Trigonal NiAg3Al6 from first principles

NiAg3Al6 was built from Pt2Al3 (P-3m1) by replacing Pt by Ag, then replacing 25% of the Ag by Ni in an ordered pattern.

VASP relaxed the cell in PBE, with PBE PAW potentials (Al, Ni, Ag), a 450 eV cutoff, Gaussian smearing of 0.1 eV. A copy was also relaxed with the machine-learned potential MACE-MPA-0, r2SCAN (our DFT code) and PBEsol (our DFT code).

Computing times, on virtual CPUs of a shared Intel Xeon (Granite Rapids) server
Method | k-points | One run
PBE (VASP) | 6×4×4 | not given
PBEsol (our DFT code) | 6×4×4 | 44 s on 1 CPU
r2SCAN (our DFT code) | 6×4×4 | 75 s on 1 CPU
MACE-MPA-0 | n/a | under 1 s on 1 CPU
One run is the wall time to compute the 20-atom cell from scratch, at fixed geometry with those k-points, plus any analysis of its bands, orbitals and charges, which differs between methods.

The density of states is a broadened average over interpolated bands, and can be 20% or more from the value at the Fermi level itself. The properties listed below are for a state with no moment on Ni.

Formation energy (eV/atom): PBE gives −0.115, MACE-MPA-0 gives −0.101, r2SCAN gives −0.108, PBEsol gives −0.142
Volume per atom (Å³): PBE gives 16.98, MACE-MPA-0 gives 17.02, r2SCAN gives 16.54, PBEsol gives 16.40
Bulk modulus (GPa): MACE-MPA-0 gives 86
Density of states within 0.4 eV of E_F (states/eV per atom): PBE gives 0.29, r2SCAN gives 0.25, PBEsol gives 0.27

It has no band gap in PBE. The force field EAM has no result, as it relaxes the crystal to another structure.

At 0 K, MACE-MPA-0 finds no imaginary vibration in a supercell of 40 atoms. Its PBE energy of mixing from Ag2Al3 and Ni2Al3 in the P-3m1 structure is +16 meV/atom.

{"space_group": "P-3m1 (No. 164)", "abc_angstrom": [8.642, 8.642, 5.251], "angles": [90, 90, 120], "sites": [["Al", "3e", 0, 0.5, 0], ["Al", "1a", 0, 0, 0], ["Al", "2d", 0.3333, 0.6667, 0.3701], ["Al", "6i", 0.3591, 0.1795, 0.3374], ["Ni", "2d", 0.6667, 0.3333, 0.142], ["Ag", "6i", 0.1665, 0.333, 0.1776]]}